Monoclinic ZrMo2SnSe8 from first principles

The starting structure is that of SnSe2 (P-3m1), with 1/2 of the Sn replaced by Mo and 1/4 of the Sn replaced by Zr in one ordered arrangement.

Method
r2SCAN+rVV10: meta-GGA DFT (VASP), gave the structure
HSE06: hybrid DFT (VASP), at the r2SCAN+rVV10 geometry
rev-vdW-DF2: plane-wave DFT (VASP), relaxed for itself

Computing times, on virtual CPUs of a shared Intel Xeon server
Method | k-points | One run
r2SCAN+rVV10 (VASP) | 5×8×3 | 3.4 min on 8 CPUs
rev-vdW-DF2 (VASP) | 5×8×3 | 2.9 min on 4 CPUs
v2-sregTM (VASP) | 5×8×3 | 4.9 min on 2 CPUs
r2SCAN (VASP) | 5×8×3 | 6.5 min on 2 CPUs
HSE06 (VASP) | 6×8×4 | 98 min on 16 CPUs
One run is the wall time to compute the 12-atom cell from scratch, at fixed geometry with those k-points, plus any analysis of its bands, orbitals and charges, which differs between methods. HSE06 (VASP) takes its exact exchange from every second k-point along each axis.

A machine-learned potential finds that this structure, once disturbed, distorts and gains at least 79 meV per atom. HSE06 tends to make a metal's bands too wide and its moments too large, so a GGA is often nearer to measurement. The density of states is a broadened average over interpolated bands, and can be 20% or more from the value at the Fermi level itself.

Properties
Formation energy (eV/atom): r2SCAN+rVV10 gives −0.626, rev-vdW-DF2 gives −0.530
Volume per atom (Å³): r2SCAN+rVV10 gives 23.24, rev-vdW-DF2 gives 22.87
Density of states within 0.4 eV of E_F (states/eV per atom): r2SCAN+rVV10 gives 0.41, HSE06 gives 0.21, rev-vdW-DF2 gives 0.48

It has no band gap in r2SCAN+rVV10, and the states at the Fermi level are mainly Mo d and Se p. It has none in HSE06 either. The tight-binding model GFN1-xTB disagrees on the volume per atom, giving 20.81 Å³.

Structure
data_ZrMo2SnSe8
_symmetry_space_group_name_H-M 'P2/m'
_symmetry_Int_Tables_number 10
_cell_length_a 6.27
_cell_length_b 3.603
_cell_length_c 12.346
_cell_angle_alpha 90
_cell_angle_beta 90.52
_cell_angle_gamma 90
loop_
_atom_site_label
_atom_site_fract_x
_atom_site_fract_y
_atom_site_fract_z
Se1 0.3312 0 0.3754
Se2 0.1685 0.5 0.1347
Se3 0.6618 0 0.1354
Se4 0.1691 0.5 0.6242
Zr1 0.5 0.5 0
Mo1 0 0 0.5
Mo2 0.5 0.5 0.5
Sn1 0 0 0